Relaxed structures: V2CuAl

In V2CuAl, every V atom was replaced by Nb, Mo or Ta. Each began in the structure of V2CuAl, and the atoms and the lattice relaxed within its symmetry.

V2CuAl (I4/mmm), relaxed in PBEsol (our DFT code):
{"group": "I4/mmm", "cell": {"a": 3.528, "c": 8.252}, "sites": [["Al", "2b", 0, 0, 0.5], ["Cu", "2a", 0, 0, 0], ["V", "4d", 0, 0.5, 0.25]]}

V2CuAl (I4/mmm), relaxed in MS-B86bl (VASP):
{"group": "I4/mmm", "cell": {"a": 3.563, "c": 8.282}, "sites": [["Al", "2b", 0, 0, 0.5], ["Cu", "2a", 0, 0, 0], ["V", "4d", 0, 0.5, 0.25]]}

V2CuAl (I4/mmm), relaxed in BLYP (SIESTA):
{"group": "I4/mmm", "cell": {"a": 3.61, "c": 8.488}, "sites": [["Al", "2b", 0, 0, 0.5], ["Cu", "2a", 0, 0, 0], ["V", "4d", 0, 0.5, 0.25]]}

Nb2CuAl (I4/mmm), relaxed in PBEsol (our DFT code):
{"group": "I4/mmm", "cell": {"a": 3.912, "c": 8.056}, "sites": [["Al", "2b", 0, 0, 0.5], ["Cu", "2a", 0, 0, 0], ["Nb", "4d", 0, 0.5, 0.25]]}

Nb2CuAl (I4/mmm), relaxed in MS-B86bl (VASP):
{"group": "I4/mmm", "cell": {"a": 3.939, "c": 8.089}, "sites": [["Al", "2b", 0, 0, 0.5], ["Cu", "2a", 0, 0, 0], ["Nb", "4d", 0, 0.5, 0.25]]}

Nb2CuAl (I4/mmm), relaxed in BLYP (SIESTA):
{"group": "I4/mmm", "cell": {"a": 4.003, "c": 8.281}, "sites": [["Al", "2b", 0, 0, 0.5], ["Cu", "2a", 0, 0, 0], ["Nb", "4d", 0, 0.5, 0.25]]}

Mo2CuAl (I4/mmm), unstable to distortion according to a learned potential, relaxed in PBEsol (our DFT code):
{"group": "I4/mmm", "cell": {"a": 3.68, "c": 8.368}, "sites": [["Al", "2b", 0, 0, 0.5], ["Cu", "2a", 0, 0, 0], ["Mo", "4d", 0, 0.5, 0.25]]}

Mo2CuAl (I4/mmm), unstable to distortion according to a learned potential, relaxed in MS-B86bl (VASP):
{"group": "I4/mmm", "cell": {"a": 3.702, "c": 8.408}, "sites": [["Al", "2b", 0, 0, 0.5], ["Cu", "2a", 0, 0, 0], ["Mo", "4d", 0, 0.5, 0.25]]}

Mo2CuAl (I4/mmm), unstable to distortion according to a learned potential, relaxed in BLYP (SIESTA):
{"group": "I4/mmm", "cell": {"a": 3.768, "c": 8.637}, "sites": [["Al", "2b", 0, 0, 0.5], ["Cu", "2a", 0, 0, 0], ["Mo", "4d", 0, 0.5, 0.25]]}

Ta2CuAl (I4/mmm), relaxed in MS-B86bl (VASP):
{"group": "I4/mmm", "cell": {"a": 3.925, "c": 8.086}, "sites": [["Al", "2b", 0, 0, 0.5], ["Cu", "2a", 0, 0, 0], ["Ta", "4d", 0, 0.5, 0.25]]}

Ta2CuAl (I4/mmm), relaxed in BLYP (SIESTA):
{"group": "I4/mmm", "cell": {"a": 4.002, "c": 8.24}, "sites": [["Al", "2b", 0, 0, 0.5], ["Cu", "2a", 0, 0, 0], ["Ta", "4d", 0, 0.5, 0.25]]}

Mo2CuAl (I4/mmm), held on the lattice of V2CuAl, relaxed in r2SCAN (our DFT code):
{"group": "I4/mmm", "cell": {"a": 3.546, "c": 8.291}, "sites": [["Al", "2b", 0, 0, 0.5], ["Cu", "2a", 0, 0, 0], ["Mo", "4d", 0, 0.5, 0.25]]}

Mo2CuAl (I4/mmm), held on the lattice of V2CuAl, relaxed in PBEsol (our DFT code):
{"group": "I4/mmm", "cell": {"a": 3.528, "c": 8.252}, "sites": [["Al", "2b", 0, 0, 0.5], ["Cu", "2a", 0, 0, 0], ["Mo", "4d", 0, 0.5, 0.25]]}

Mo2CuAl (I4/mmm), held on the lattice of V2CuAl, relaxed in MS-B86bl (VASP):
{"group": "I4/mmm", "cell": {"a": 3.563, "c": 8.282}, "sites": [["Al", "2b", 0, 0, 0.5], ["Cu", "2a", 0, 0, 0], ["Mo", "4d", 0, 0.5, 0.25]]}

Mo2CuAl (I4/mmm), held on the lattice of V2CuAl, relaxed in BLYP (SIESTA):
{"group": "I4/mmm", "cell": {"a": 3.61, "c": 8.488}, "sites": [["Al", "2b", 0, 0, 0.5], ["Cu", "2a", 0, 0, 0], ["Mo", "4d", 0, 0.5, 0.25]]}
